Relaxed structures: Zn2HgTe3

A uniaxial stress strained Zn2HgTe3 along [001]. Positive strain is tensile. Indices refer to the conventional cell of the ordered crystal (P1). The atoms and the rest of the lattice relaxed, so that the only stress is the imposed one.

Zn2HgTe3 (P1), relaxed in r2SCAN:
12
Lattice="-0.8036 -2.4527 -3.5215 2.6786 -6.3013 3.538 -9.9867 2.4417 3.5673" pbc="T T T"
Hg -3.316 -1.58 -0.16
Te -0.209 -7.014 0.55
Te -0.9 -2.651 0.655
Te -7.786 -2.722 1.249
Zn -9.898 -0.962 1.713
Zn -5.462 -3.74 2.397
Zn -6.545 0.857 2.376
Zn -1.707 -3.723 3.101
Te -3.706 -2.039 3.532
Te -2.845 -6.22 3.561
Te -6.206 -4.873 4.717
Hg -8.336 -2.69 4.908

Zn2HgTe3 (P1), -2.4% uniaxial strain along [001], relaxed in r2SCAN:
12
Lattice="-0.7822 -2.4774 -3.5356 2.6303 -6.3973 3.5698 -9.7481 2.4892 3.5697" pbc="T T T"
Hg -3.212 -1.528 -0.108
Te -0.177 -7.108 0.565
Te -0.868 -2.711 0.651
Te -7.575 -2.743 1.242
Zn -9.654 -0.959 1.695
Zn -5.305 -3.818 2.419
Zn -6.392 0.852 2.377
Zn -1.66 -3.768 3.128
Te -3.617 -2.072 3.544
Te -2.78 -6.3 3.571
Te -6.066 -4.949 4.737
Hg -8.135 -2.681 4.924

Zn2HgTe3 (P1), -2.4% uniaxial strain along [001], relaxed in PBEsol:
12
Lattice="-0.7872 -2.4471 -3.511 2.6223 -6.2891 3.5294 -9.6026 2.4724 3.4893" pbc="T T T"
Hg -3.204 -1.576 -0.189
Te -0.159 -7.041 0.539
Te -0.836 -2.675 0.642
Te -7.451 -2.665 1.207
Zn -9.51 -0.925 1.645
Zn -6.298 0.867 2.329
Zn -5.208 -3.751 2.358
Zn -1.605 -3.693 3.072
Te -2.725 -6.164 3.498
Te -3.541 -1.983 3.47
Te -5.962 -4.807 4.669
Hg -8.006 -2.617 4.817

Zn2HgTe3 (P1), -2.4% uniaxial strain along [001], relaxed in HSE06:
12
Lattice="-0.7965 -2.4752 -3.5574 2.6383 -6.3655 3.5825 -9.7472 2.4765 3.5592" pbc="T T T"
Hg -3.255 -1.616 -0.212
Te -0.173 -7.064 0.559
Te -0.881 -2.677 0.646
Te -7.609 -2.746 1.214
Zn -9.666 -0.957 1.7
Zn -5.328 -3.762 2.404
Zn -6.381 0.87 2.371
Zn -1.651 -3.755 3.105
Te -2.758 -6.279 3.57
Te -3.607 -2.044 3.556
Te -6.054 -4.909 4.733
Hg -8.098 -2.714 4.989

Zn2HgTe3 (P1), -1.2% uniaxial strain along [001], relaxed in r2SCAN:
12
Lattice="-0.7932 -2.4652 -3.5284 2.6517 -6.3493 3.5542 -9.8666 2.4621 3.5697" pbc="T T T"
Hg -3.261 -1.548 -0.127
Te -0.195 -7.062 0.558
Te -0.885 -2.684 0.653
Te -7.683 -2.736 1.245
Zn -9.777 -0.965 1.704
Zn -5.384 -3.779 2.409
Zn -6.469 0.851 2.377
Zn -1.686 -3.746 3.117
Te -3.663 -2.057 3.538
Te -2.816 -6.262 3.566
Te -6.138 -4.915 4.726
Hg -8.235 -2.691 4.921

Zn2HgTe3 (P1), -1.2% uniaxial strain along [001], relaxed in PBEsol:
12
Lattice="-0.7964 -2.4347 -3.5012 2.6418 -6.2472 3.5149 -9.7212 2.4458 3.4908" pbc="T T T"
Hg -3.248 -1.589 -0.196
Te -0.177 -7 0.535
Te -0.853 -2.651 0.644
Te -7.558 -2.66 1.213
Zn -9.632 -0.931 1.654
Zn -6.375 0.864 2.329
Zn -5.29 -3.718 2.351
Zn -1.631 -3.675 3.066
Te -2.762 -6.134 3.494
Te -3.588 -1.976 3.465
Te -6.035 -4.78 4.662
Hg -8.109 -2.626 4.81

Zn2HgTe3 (P1), -1.2% uniaxial strain along [001], relaxed in HSE06:
12
Lattice="-0.8075 -2.463 -3.5497 2.6629 -6.317 3.5654 -9.8658 2.4532 3.5556" pbc="T T T"
Hg -3.316 -1.658 -0.255
Te -0.187 -7.011 0.551
Te -0.899 -2.642 0.648
Te -7.715 -2.732 1.216
Zn -9.788 -0.959 1.714
Zn -5.412 -3.717 2.391
Zn -6.455 0.879 2.37
Zn -1.673 -3.736 3.084
Te -2.787 -6.238 3.564
Te -3.65 -2.03 3.552
Te -6.122 -4.87 4.721
Hg -8.189 -2.72 4.987

Zn2HgTe3 (P1), +1.2% uniaxial strain along [001], relaxed in r2SCAN:
12
Lattice="-0.8145 -2.4406 -3.515 2.7103 -6.255 3.5218 -10.1043 2.4274 3.5593" pbc="T T T"
Hg -3.379 -1.627 -0.214
Te -0.218 -6.962 0.54
Te -0.914 -2.613 0.657
Te -7.885 -2.7 1.249
Zn -10.015 -0.955 1.725
Zn -5.54 -3.697 2.383
Zn -6.617 0.873 2.373
Zn -1.724 -3.701 3.077
Te -3.745 -2.021 3.527
Te -2.867 -6.175 3.555
Te -6.267 -4.825 4.707
Hg -8.424 -2.687 4.897

Zn2HgTe3 (P1), +1.2% uniaxial strain along [001], relaxed in PBEsol:
12
Lattice="-0.8141 -2.4115 -3.4814 2.6889 -6.1726 3.4873 -9.9589 2.4038 3.4889" pbc="T T T"
Hg -3.336 -1.608 -0.213
Te -0.208 -6.918 0.524
Te -0.885 -2.599 0.645
Te -7.761 -2.646 1.225
Zn -9.869 -0.939 1.67
Zn -5.446 -3.669 2.335
Zn -6.528 0.865 2.328
Zn -1.679 -3.64 3.047
Te -2.829 -6.076 3.487
Te -3.681 -1.965 3.452
Te -6.177 -4.727 4.652
Hg -8.313 -2.636 4.79

Zn2HgTe3 (P1), +1.2% uniaxial strain along [001], relaxed in HSE06:
12
Lattice="-0.8273 -2.4426 -3.5327 2.7219 -6.2403 3.533 -10.1053 2.4248 3.5436" pbc="T T T"
Hg -3.427 -1.724 -0.33
Te -0.207 -6.917 0.536
Te -0.934 -2.575 0.648
Te -7.917 -2.702 1.219
Zn -10.026 -0.955 1.732
Zn -5.571 -3.642 2.366
Zn -6.603 0.901 2.363
Zn -1.713 -3.707 3.039
Te -3.733 -2.01 3.544
Te -2.837 -6.17 3.553
Te -6.254 -4.799 4.7
Hg -8.373 -2.722 4.969

Zn2HgTe3 (P1), +2.4% uniaxial strain along [001], relaxed in r2SCAN:
12
Lattice="-0.8234 -2.4309 -3.508 2.7447 -6.2194 3.5061 -10.2248 2.4212 3.553" pbc="T T T"
Hg -3.433 -1.658 -0.251
Te -0.225 -6.918 0.531
Te -0.927 -2.579 0.657
Te -7.981 -2.68 1.25
Zn -10.132 -0.944 1.731
Zn -5.613 -3.664 2.371
Zn -6.692 0.887 2.369
Zn -1.74 -3.685 3.056
Te -3.783 -2.009 3.524
Te -2.887 -6.139 3.551
Te -6.329 -4.784 4.7
Hg -8.519 -2.676 4.878

Zn2HgTe3 (P1), +2.4% uniaxial strain along [001], relaxed in PBEsol:
12
Lattice="-0.823 -2.4008 -3.4721 2.7176 -6.1387 3.4738 -10.0777 2.3898 3.4841" pbc="T T T"
Hg -3.38 -1.62 -0.227
Te -0.221 -6.877 0.517
Te -0.9 -2.571 0.645
Te -7.86 -2.635 1.229
Zn -9.985 -0.938 1.675
Zn -5.52 -3.643 2.327
Zn -6.604 0.87 2.324
Zn -1.701 -3.624 3.034
Te -3.724 -1.959 3.446
Te -2.857 -6.048 3.483
Te -6.243 -4.697 4.647
Hg -8.411 -2.635 4.773

Zn2HgTe3 (P1), +2.4% uniaxial strain along [001], other dimensions held, relaxed in r2SCAN:
12
Lattice="-0.8235 -2.4525 -3.5211 2.7428 -6.301 3.538 -10.2248 2.4403 3.5674" pbc="T T T"
Hg -3.391 -1.59 -0.171
Te -0.229 -6.996 0.55
Te -0.929 -2.627 0.661
Te -7.981 -2.732 1.253
Zn -10.133 -0.96 1.705
Zn -5.587 -3.749 2.401
Zn -6.701 0.856 2.376
Zn -1.75 -3.726 3.109
Te -3.789 -2.048 3.537
Te -2.895 -6.232 3.576
Te -6.336 -4.871 4.729
Hg -8.553 -2.689 4.877

Zn2HgTe3 (P1), +2.4% uniaxial strain along [001], other dimensions held, relaxed in PBEsol:
12
Lattice="-0.8246 -2.4228 -3.4912 2.728 -6.2087 3.5011 -10.0762 2.423 3.4907" pbc="T T T"
Hg -3.378 -1.633 -0.237
Te -0.214 -6.932 0.525
Te -0.899 -2.592 0.65
Te -7.859 -2.662 1.22
Zn -9.979 -0.938 1.674
Zn -5.512 -3.674 2.339
Zn -6.603 0.883 2.33
Zn -1.699 -3.668 3.048
Te -2.843 -6.116 3.508
Te -3.716 -1.983 3.469
Te -6.234 -4.752 4.663
Hg -8.4 -2.655 4.801

Zn2HgTe3 (P1), +2.4% uniaxial strain along [001], other dimensions held, relaxed in HSE06:
12
Lattice="-0.8376 -2.4522 -3.541 2.7564 -6.274 3.5475 -10.2247 2.4362 3.5492" pbc="T T T"
Hg -3.478 -1.762 -0.366
Te -0.212 -6.93 0.544
Te -0.95 -2.57 0.654
Te -8.015 -2.717 1.223
Zn -10.143 -0.958 1.743
Zn -5.642 -3.653 2.376
Zn -6.678 0.913 2.369
Zn -1.734 -3.736 3.039
Te -2.859 -6.206 3.575
Te -3.773 -2.028 3.562
Te -6.319 -4.824 4.718
Hg -8.462 -2.744 4.991
